Computed properties of Sc4ZnCdGa2 (P4/mmm)

This crystal was derived from Sc2ZnGa (Fm-3m) by replacing 50% of the Zn by Mg in an ordered pattern, then replacing Mg by Cd.

How was it computed?
r2SCAN: meta-GGA DFT (VASP), gave the structure
PBEsol: plane-wave DFT (VASP), relaxed for itself
SevenNet-0: machine-learned potential, relaxed for itself
LDA: plane-wave DFT (GPAW), at the r2SCAN geometry

Computing times, on virtual CPUs of a shared Intel Xeon server
Method | k-points | One run
r2SCAN (VASP) | 8×8×5 | not given
r2SCAN (GPAW) | 8×8×5 | 4 min on 8 CPUs
PBEsol (VASP) | 8×8×5 | not given
LDA (GPAW) | 8×8×5 | 6.4 min on 2 CPUs
r2SCAN-L (VASP) | 8×8×5 | not given
SevenNet-0 | n/a | under 1 s on 1 CPU
One run is the wall time to compute the 8-atom cell from scratch, at fixed geometry with those k-points, plus any analysis of its bands, orbitals and charges, which differs between methods.

The density of states is a broadened average over interpolated bands, and can be 20% or more from the value at the Fermi level itself.

Where are the atoms?
The crystal is tetragonal (P4/mmm). Its primitive cell in POSCAR format:
Sc4ZnCdGa2
1.0
0 3.3801 3.3801
0 -3.3801 3.3801
6.7909 0 0
Sc Cd Zn Ga
4 1 1 2
Direct
0.5 0 0.259
0 0.5 0.741
0.5 0 0.741
0 0.5 0.259
0 0 0
0.5 0.5 0.5
0 0 0.5
0.5 0.5 0

What is known of its stability?
At 0 K, SevenNet-0 finds no imaginary vibration in a supercell of 64 atoms.

What does the calculation predict?
Property | r2SCAN | PBEsol | SevenNet-0 | LDA
Formation energy (eV/atom) | −0.531 | −0.512 | −0.505 | n/a
Volume per atom (Å³) | 19.40 | 18.83 | 19.74 | n/a
Bulk modulus (GPa) | n/a | n/a | 72 | n/a
Density of states at E_F (states/eV per atom) | 0.64 | 0.71 | n/a | 0.74

It has no band gap in r2SCAN, and the states at the Fermi level are mainly Sc d.